Relaxed structures: Ni4CuAl3

One point defect at a time was put into Ni4CuAl3: Cu vacancy; Ni-on-Cu antisite. The perfect cell has 32 atoms. Its lattice was held, and the atoms relaxed.

Ni4CuAl3 (P4/mmm), relaxed in r2SCAN+rVV10:
{"group": "P4/mmm", "cell": {"a": 2.855, "c": 11.204}, "sites": [["Al", "1d", 0.5, 0.5, 0.5], ["Al", "2h", 0.5, 0.5, 0.2434], ["Cu", "1c", 0.5, 0.5, 0], ["Ni", "2g", 0, 0, 0.1229], ["Ni", "2g", 0, 0, 0.3725]]}

A neutral Cu vacancy in Ni4CuAl3 (P4/mmm), 32-atom cell, relaxed in r2SCAN:
{"group": "I4/mmm", "cell": {"a": 5.724, "c": 22.468}, "sites": [["Al", "4d", 0, 0.5, 0.25], ["Al", "4e", 0, 0, 0.1176], ["Al", "4e", 0, 0, 0.2505], ["Al", "4e", 0, 0, 0.3772], ["Al", "8g", 0, 0.5, 0.1203], ["Cu", "2a", 0, 0, 0], ["Cu", "4c", 0, 0.5, 0], ["Ni", "16m", 0.2407, 0.2407, 0.441], ["Ni", "16m", 0.2473, 0.2473, 0.1854]]}

A neutral Cu vacancy in Ni4CuAl3 (P4/mmm), 32-atom cell, relaxed in PBEsol:
{"group": "I4/mmm", "cell": {"a": 5.733, "c": 22.341}, "sites": [["Al", "4d", 0, 0.5, 0.25], ["Al", "4e", 0, 0, 0.1169], ["Al", "4e", 0, 0, 0.2506], ["Al", "4e", 0, 0, 0.3773], ["Al", "8g", 0, 0.5, 0.1199], ["Cu", "2a", 0, 0, 0], ["Cu", "4c", 0, 0.5, 0], ["Ni", "16m", 0.2394, 0.2394, 0.4414], ["Ni", "16m", 0.2468, 0.2468, 0.1852]]}

A neutral Cu vacancy in Ni4CuAl3 (P4/mmm), 32-atom cell, relaxed in r2SCAN+rVV10:
{"group": "I4/mmm", "cell": {"a": 5.71, "c": 22.409}, "sites": [["Al", "4d", 0, 0.5, 0.25], ["Al", "4e", 0, 0, 0.1174], ["Al", "4e", 0, 0, 0.2505], ["Al", "4e", 0, 0, 0.3772], ["Al", "8g", 0, 0.5, 0.1202], ["Cu", "2a", 0, 0, 0], ["Cu", "4c", 0, 0.5, 0], ["Ni", "16m", 0.2402, 0.2402, 0.4412], ["Ni", "16m", 0.2472, 0.2472, 0.1853]]}

A neutral Ni-on-Cu antisite in Ni4CuAl3 (P4/mmm), 32-atom cell, relaxed in r2SCAN:
{"group": "I4/mmm", "cell": {"a": 5.724, "c": 22.468}, "sites": [["Al", "4d", 0, 0.5, 0.25], ["Al", "4e", 0, 0, 0.1216], ["Al", "4e", 0, 0, 0.25], ["Al", "4e", 0, 0, 0.3791], ["Al", "8g", 0, 0.5, 0.1215], ["Cu", "2a", 0, 0, 0], ["Cu", "4c", 0, 0.5, 0], ["Ni", "2b", 0, 0, 0.5], ["Ni", "16m", 0.249, 0.249, 0.4387], ["Ni", "16m", 0.2499, 0.2499, 0.3137]]}

A neutral Ni-on-Cu antisite in Ni4CuAl3 (P4/mmm), 32-atom cell, relaxed in PBEsol:
{"group": "I4/mmm", "cell": {"a": 5.733, "c": 22.341}, "sites": [["Al", "4d", 0, 0.5, 0.25], ["Al", "4e", 0, 0, 0.1213], ["Al", "4e", 0, 0, 0.25], ["Al", "4e", 0, 0, 0.3795], ["Al", "8g", 0, 0.5, 0.1211], ["Cu", "2a", 0, 0, 0], ["Cu", "4c", 0, 0.5, 0], ["Ni", "2b", 0, 0, 0.5], ["Ni", "16m", 0.2491, 0.2491, 0.439], ["Ni", "16m", 0.2498, 0.2498, 0.3138]]}

A neutral Ni-on-Cu antisite in Ni4CuAl3 (P4/mmm), 32-atom cell, relaxed in r2SCAN+rVV10:
{"group": "I4/mmm", "cell": {"a": 5.71, "c": 22.409}, "sites": [["Al", "4d", 0, 0.5, 0.25], ["Al", "4e", 0, 0, 0.1215], ["Al", "4e", 0, 0, 0.25], ["Al", "4e", 0, 0, 0.3792], ["Al", "8g", 0, 0.5, 0.1214], ["Cu", "2a", 0, 0, 0], ["Cu", "4c", 0, 0.5, 0], ["Ni", "2b", 0, 0, 0.5], ["Ni", "16m", 0.249, 0.249, 0.4389], ["Ni", "16m", 0.2499, 0.2499, 0.3138]]}
